Crystal record: Cd2H3F (Pn-3m)

This crystal was built from CaF2 (Fm-3m) by replacing Ca by Cd, then replacing 75% of the F by H in an ordered pattern.

Method
The geometry is from r2SCAN (our DFT code, 500 eV cutoff) under symmetry constraints. Single-point runs followed with PBE (GPAW). Values from the machine-learned potential PET-MAD-S 1.6 follow a separate relaxation.

Computing times, on virtual CPUs of a shared Intel Xeon (Granite Rapids) server
Method | k-points | One run
r2SCAN (our DFT code) | 5×5×5 | 24 s on 1 CPU
r2SCAN (Quantum ESPRESSO) | 5×5×5 | not given
PBE (GPAW) | 5×5×5 | not given
PET-MAD-S 1.6 | n/a | under 1 s on 1 CPU
One run is the wall time to compute the 12-atom cell from scratch, at fixed geometry with those k-points, plus any analysis of its bands, orbitals and charges, which differs between methods.

A machine-learned potential finds that this structure, once disturbed, distorts and gains at least 217 meV per atom.

Structure
The crystal is cubic (Pn-3m). Its primitive cell in JSON:
{"lattice_angstrom": [[0.0, -5.1942, 0.0], [-5.1942, 0.0, 0.0], [0.0, 0.0, -5.1942]], "species": ["F", "F", "H", "H", "H", "H", "H", "H", "Cd", "Cd", "Cd", "Cd"], "fractional": [[0.25, 0.25, 0.25], [0.75, 0.75, 0.75], [0.25, 0.75, 0.75], [0.75, 0.25, 0.75], [0.75, 0.75, 0.25], [0.75, 0.25, 0.25], [0.25, 0.75, 0.25], [0.25, 0.25, 0.75], [0.0, 0.0, 0.0], [0.0, 0.5, 0.5], [0.5, 0.0, 0.5], [0.5, 0.5, 0.0]]}

Properties
Band gap (eV): r2SCAN gives 0.38, PBE gives 0.00
Formation energy (eV/atom): r2SCAN gives −0.251, PET-MAD-S 1.6 gives −0.195
Volume per atom (Å³): r2SCAN gives 11.68, PET-MAD-S 1.6 gives 11.66
Harmonic-mean electron mass (m_e): r2SCAN gives 0.335

In r2SCAN the gap is indirect; the valence edge is mainly H s; the conduction edge is mainly Cd s. In Quantum ESPRESSO, r2SCAN gives a band gap of 0.17 eV.

Stability
At 0 K, r2SCAN finds it unstable against strain.